Crystal record: SbFeO3 (Pm)

SbFeO3 was derived from BiFeO3 (Pm) by replacing Bi by Sb.

Method
Structure relaxed by r2SCAN in our DFT code. Relaxed separately: the hybrid HSE06 (our DFT code) and PBEsol (our DFT code).

Computing times, on virtual CPUs of a shared AMD EPYC server
Method | k-points | One run
r2SCAN (our DFT code) | 10×10×8 | 3.2 min on 1 CPU
r2SCAN (VASP) | 10×10×8 | not given
PBEsol (our DFT code) | 10×10×8 | 2.1 min on 1 CPU
TM (VASP) | 10×10×8 | not given
LAK (VASP) | 10×10×8 | not given
HSE06 (our DFT code) | 10×10×8 | 84 s on 8 CPUs
HSEsol (our DFT code) | 10×10×8 | 83 s on 8 CPUs
RPA@r2SCAN (VASP) | n/a | not given
PBEsol+DMFT (w2dynamics) | 12×10×8 | not given
One run is the wall time to compute the 5-atom cell from scratch, at fixed geometry with those k-points, plus any analysis of its bands, orbitals and charges, which differs between methods. The RPA's time for a cell covers about twenty starts of its program, on the primitive cell and several k-meshes, which count as one run. DMFT's k-points and times are for primitive cells, which can have fewer atoms, and one run covers its bands and all the iterations of its loop.

A machine-learned potential finds that this structure, once disturbed, distorts and gains at least 30 meV per atom. Spin-orbit coupling is left out of the properties listed below, though the crystal holds Sb. Bulk SbFeO3 was computed with parallel spins. At its relaxed geometry under PBEsol, the lower of two antiparallel starts ends about 250 meV per magnetic atom lower, so the moment, gap and stability given are not the ground state's.

Properties
Property | r2SCAN | HSE06 | PBEsol
Band gap (eV) | 1.21 | 2.28 | 0.00
Formation energy (eV/atom) | −1.404 | −1.385 | −1.184
Spin moment per atom (μB) | 1.00 | 1.00 | 0.99
Volume per atom (Å³) | 13.53 | 13.58 | 13.39
Harmonic-mean hole mass (m_e) | n/a | 0.90 | n/a
Highest TO phonon at Γ (cm⁻¹) | 656 | 672 | 631

In r2SCAN the valence edge is mainly O p and Fe d; the conduction edge is mainly Fe d. Dynamical mean-field theory (PBEsol+DMFT in w2dynamics; U = 7.2 eV and J = 0.82 eV on Fe d; a static U of 8 eV on O p and 2 eV on Sb p) describes the paramagnet at 600 K. Such results depend on U and J, and a gap is typically 0.6 eV off. The paramagnet is an insulator, whose gap is set by a wide band with few states. It has a gap of about 3.3 eV and unscreened d moments of up to 4.7 μB.

Stability
At 0 K, r2SCAN finds it unstable in this magnetic order. The RPA's numerical error is about 5 meV per atom in a crystal with a clear gap and 15 in one without (40 in a magnetic metal), or at times three times that, so it doesn't resolve smaller differences. Its formation energies count from magnetic elements whose own energies can be 0.1 to 0.2 eV per atom off. In RPA@r2SCAN (VASP), at the r2SCAN geometry, this crystal's formation energy from the elements is −1.433 eV/atom.

Structure
The crystal is monoclinic, Pm (No. 6), with a = 4.035 Å, b = 3.514 Å, c = 4.797 Å, β = 96.1°. Its sites are O 1a (0.605, 0, 0.258), 1b (0.659, 1/2, 0.806), 1b (0.085, 1/2, 0.286); Fe 1b (0.564, 1/2, 0.424); Sb 1a (0.970, 0, 0.003). Fe has 5 O at 1.83 to 2.27 Å; Sb has 5 O at 2.01 to 2.30 Å.